Relaxed structures: Sr2CoO2Cl2

In Sr2CoO2Cl2, every Co atom was replaced by Cr, Mn, Fe or Zn. Each began in the structure of Sr2CoO2Cl2, and the atoms and the lattice relaxed within its symmetry.

Sr2CoO2Cl2 (I4/mmm), spin-polarized, relaxed in r2SCAN+rVV10 (our DFT code):
{"group": "I4/mmm", "cell": {"a": 4.018, "c": 15.087}, "sites": [["Cl", "4e", 0, 0, 0.1806], ["Co", "2a", 0, 0, 0], ["O", "4c", 0, 0.5, 0], ["Sr", "4e", 0, 0, 0.392]]}

Sr2CoO2Cl2 (I4/mmm), spin-polarized, relaxed in HISS (our DFT code):
{"group": "I4/mmm", "cell": {"a": 4.051, "c": 15.165}, "sites": [["Cl", "4e", 0, 0, 0.1799], ["Co", "2a", 0, 0, 0], ["O", "4c", 0, 0.5, 0], ["Sr", "4e", 0, 0, 0.3932]]}

Sr2CoO2Cl2 (I4/mmm), spin-polarized, relaxed in BLYP (SIESTA):
{"group": "I4/mmm", "cell": {"a": 4.099, "c": 16.173}, "sites": [["Cl", "4e", 0, 0, 0.1774], ["Co", "2a", 0, 0, 0], ["O", "4c", 0, 0.5, 0], ["Sr", "4e", 0, 0, 0.3957]]}

Sr2CrO2Cl2 (I4/mmm), spin-polarized, not the ground state, relaxed in PBEsol (our DFT code):
{"group": "I4/mmm", "cell": {"a": 3.993, "c": 15.475}, "sites": [["Cl", "4e", 0, 0, 0.1847], ["Cr", "2a", 0, 0, 0], ["O", "4c", 0, 0.5, 0], ["Sr", "4e", 0, 0, 0.3915]]}

Sr2CrO2Cl2 (I4/mmm), spin-polarized, not the ground state, relaxed in r2SCAN+rVV10 (our DFT code):
{"group": "I4/mmm", "cell": {"a": 4.024, "c": 15.479}, "sites": [["Cl", "4e", 0, 0, 0.1851], ["Cr", "2a", 0, 0, 0], ["O", "4c", 0, 0.5, 0], ["Sr", "4e", 0, 0, 0.3913]]}

Sr2CrO2Cl2 (I4/mmm), spin-polarized, not the ground state, relaxed in HSE06 (our DFT code):
{"group": "I4/mmm", "cell": {"a": 4.042, "c": 15.741}, "sites": [["Cl", "4e", 0, 0, 0.1831], ["Cr", "2a", 0, 0, 0], ["O", "4c", 0, 0.5, 0], ["Sr", "4e", 0, 0, 0.3933]]}

Sr2MnO2Cl2 (I4/mmm), spin-polarized, relaxed in PBEsol (our DFT code):
{"group": "I4/mmm", "cell": {"a": 4.019, "c": 15.216}, "sites": [["Cl", "4e", 0, 0, 0.1829], ["Mn", "2a", 0, 0, 0], ["O", "4c", 0, 0.5, 0], ["Sr", "4e", 0, 0, 0.3916]]}

Sr2MnO2Cl2 (I4/mmm), spin-polarized, relaxed in HSE06 (our DFT code):
{"group": "I4/mmm", "cell": {"a": 4.16, "c": 15.196}, "sites": [["Cl", "4e", 0, 0, 0.1821], ["Mn", "2a", 0, 0, 0], ["O", "4c", 0, 0.5, 0], ["Sr", "4e", 0, 0, 0.3933]]}

Sr2FeO2Cl2 (I4/mmm), spin-polarized, relaxed in PBEsol (our DFT code):
{"group": "I4/mmm", "cell": {"a": 3.97, "c": 15.226}, "sites": [["Cl", "4e", 0, 0, 0.1809], ["Fe", "2a", 0, 0, 0], ["O", "4c", 0, 0.5, 0], ["Sr", "4e", 0, 0, 0.3923]]}

Sr2FeO2Cl2 (I4/mmm), spin-polarized, relaxed in r2SCAN+rVV10 (our DFT code):
{"group": "I4/mmm", "cell": {"a": 4.029, "c": 15.169}, "sites": [["Cl", "4e", 0, 0, 0.1818], ["Fe", "2a", 0, 0, 0], ["O", "4c", 0, 0.5, 0], ["Sr", "4e", 0, 0, 0.3915]]}

Sr2ZnO2Cl2 (I4/mmm), relaxed in PBEsol (our DFT code):
{"group": "I4/mmm", "cell": {"a": 4.039, "c": 15.083}, "sites": [["Cl", "4e", 0, 0, 0.1819], ["O", "4c", 0, 0.5, 0], ["Sr", "4e", 0, 0, 0.3925], ["Zn", "2a", 0, 0, 0]]}

Sr2ZnO2Cl2 (I4/mmm), relaxed in r2SCAN+rVV10 (our DFT code):
{"group": "I4/mmm", "cell": {"a": 4.048, "c": 15.137}, "sites": [["Cl", "4e", 0, 0, 0.1821], ["O", "4c", 0, 0.5, 0], ["Sr", "4e", 0, 0, 0.3924], ["Zn", "2a", 0, 0, 0]]}

Sr2ZnO2Cl2 (I4/mmm), relaxed in HISS (our DFT code):
{"group": "I4/mmm", "cell": {"a": 4.049, "c": 15.259}, "sites": [["Cl", "4e", 0, 0, 0.1811], ["O", "4c", 0, 0.5, 0], ["Sr", "4e", 0, 0, 0.3937], ["Zn", "2a", 0, 0, 0]]}

Sr2ZnO2Cl2 (I4/mmm), relaxed in HSE06 (our DFT code):
{"group": "I4/mmm", "cell": {"a": 4.067, "c": 15.41}, "sites": [["Cl", "4e", 0, 0, 0.1803], ["O", "4c", 0, 0.5, 0], ["Sr", "4e", 0, 0, 0.3943], ["Zn", "2a", 0, 0, 0]]}

Sr2ZnO2Cl2 (I4/mmm), relaxed in BLYP (SIESTA):
{"group": "I4/mmm", "cell": {"a": 4.168, "c": 15.963}, "sites": [["Cl", "4e", 0, 0, 0.1801], ["O", "4c", 0, 0.5, 0], ["Sr", "4e", 0, 0, 0.3945], ["Zn", "2a", 0, 0, 0]]}

Sr2CrO2Cl2 (I4/mmm), held on the lattice of Sr2CoO2Cl2, spin-polarized, relaxed in r2SCAN (our DFT code):
{"group": "I4/mmm", "cell": {"a": 4.032, "c": 15.27}, "sites": [["Cl", "4e", 0, 0, 0.1857], ["Cr", "2a", 0, 0, 0], ["O", "4c", 0, 0.5, 0], ["Sr", "4e", 0, 0, 0.3906]]}

Sr2CrO2Cl2 (I4/mmm), held on the lattice of Sr2CoO2Cl2, spin-polarized, relaxed in PBEsol (our DFT code):
{"group": "I4/mmm", "cell": {"a": 3.964, "c": 15.11}, "sites": [["Cl", "4e", 0, 0, 0.1863], ["Cr", "2a", 0, 0, 0], ["O", "4c", 0, 0.5, 0], ["Sr", "4e", 0, 0, 0.3899]]}

Sr2CrO2Cl2 (I4/mmm), held on the lattice of Sr2CoO2Cl2, spin-polarized, relaxed in r2SCAN+rVV10 (our DFT code):
{"group": "I4/mmm", "cell": {"a": 4.018, "c": 15.089}, "sites": [["Cl", "4e", 0, 0, 0.1862], ["Cr", "2a", 0, 0, 0], ["O", "4c", 0, 0.5, 0], ["Sr", "4e", 0, 0, 0.3899]]}

Sr2CrO2Cl2 (I4/mmm), held on the lattice of Sr2CoO2Cl2, spin-polarized, relaxed in HSE06 (our DFT code):
{"group": "I4/mmm", "cell": {"a": 4.06, "c": 15.332}, "sites": [["Cl", "4e", 0, 0, 0.185], ["Cr", "2a", 0, 0, 0], ["O", "4c", 0, 0.5, 0], ["Sr", "4e", 0, 0, 0.3916]]}
